Relaxed structures: CdHgSTe

In CdHgSTe, every Hg atom was replaced by Mg, Sn or Pb. Each began in the structure of CdHgSTe, and the atoms and the lattice relaxed within its symmetry.

CdMgSTe (P3m1), relaxed in PBEsol (GPAW):
{"group": "P3m1", "cell": {"a": 4.314, "c": 7.043}, "sites": [["Cd", "1c", "2/3", "1/3", 0.4757], ["Mg", "1b", "1/3", "2/3", 0.0284], ["S", "1b", "1/3", "2/3", 0.3742], ["Te", "1c", "2/3", "1/3", 0.8717]]}

CdSnSTe (P3m1), held on the lattice of CdHgSTe, relaxed in PBEsol (GPAW):
{"group": "P3m1", "cell": {"a": 4.355, "c": 7.168}, "sites": [["Cd", "1c", "2/3", "1/3", 0.4367], ["S", "1b", "1/3", "2/3", 0.4426], ["Sn", "1b", "1/3", "2/3", 0.0395], ["Te", "1c", "2/3", "1/3", 0.8312]]}
